Crystal record: Pd2AgGa (P-6m2)

Pd2AgGa was derived from Pd2AgIn (P-6m2; itself made from In by substitution) by replacing In by Ga.

VASP relaxed the cell in PBEsol, with PBE PAW potentials (Ga_d, Pd, Ag), a 450 eV cutoff, Gaussian smearing of 0.1 eV. A copy was also relaxed with the machine-learned potential PET-MAD-S 1.6.

Computing times, on virtual CPUs of a shared server
Method | k-points | One run
PBEsol (VASP) | 13×13×4 | not given
r2SCAN (GPAW) | 13×13×4 | 10 min on 2 CPUs
PET-MAD-S 1.6 | n/a | under 1 s on 1 CPU
One run is the wall time to compute the 4-atom cell from scratch, at fixed geometry with those k-points, plus any analysis of its bands, orbitals and charges, which differs between methods.

The plasma energy is the unscreened one, from the bands' slopes on the Fermi surface, which was sampled on a fine grid of its own, and not on the k-mesh. It is not the plasmon's energy, which is shifted by transitions between bands. Among metals that have been measured, Drude fits to optical data mostly come within 10% of such values for simple and noble metals. They are up to about 40% lower for transition metals and their compounds, and lower still for strongly correlated ones. The mean over directions is a root mean square. The product ρλ of resistivity and mean free path follows from the Fermi surface alone, which was sampled on a fine grid of its own, and not on the k-mesh. It assumes one mean free path λ for all electrons, and gives neither ρ nor λ by itself. The smaller it is, the less resistivity a thin film's or wire's surfaces add. As a guide to real films it is rough: among metals that have been measured, fits to resistivity against thickness match it for some, and are larger for most, at times tenfold. The mean over directions is a harmonic one.

The crystal is hexagonal (P-6m2). Its primitive cell in JSON:
{"lattice_angstrom": [[2.9055, 0.0, 0.0], [-1.4528, 2.5163, 0.0], [0.0, 0.0, 8.3369]], "species": ["Pd", "Pd", "Ag", "Ga"], "fractional": [[0.6667, 0.3333, 0.7728], [0.6667, 0.3333, 0.2272], [0.3333, 0.6667, 0.5], [0.0, 0.0, 0.0]]}

Property | PBEsol | PET-MAD-S 1.6
Formation energy (eV/atom) | −0.340 | −0.367
Volume per atom (Å³) | 15.24 | 15.67
Drude plasma energy (mean over directions), in eV | 6.71 | n/a
Resistivity times mean free path, ρλ (mean over directions), in 10⁻¹⁶ Ω m² | 9.6 | n/a

It has no band gap in PBEsol.

At 0 K, PBEsol finds no imaginary vibration at the zone centre.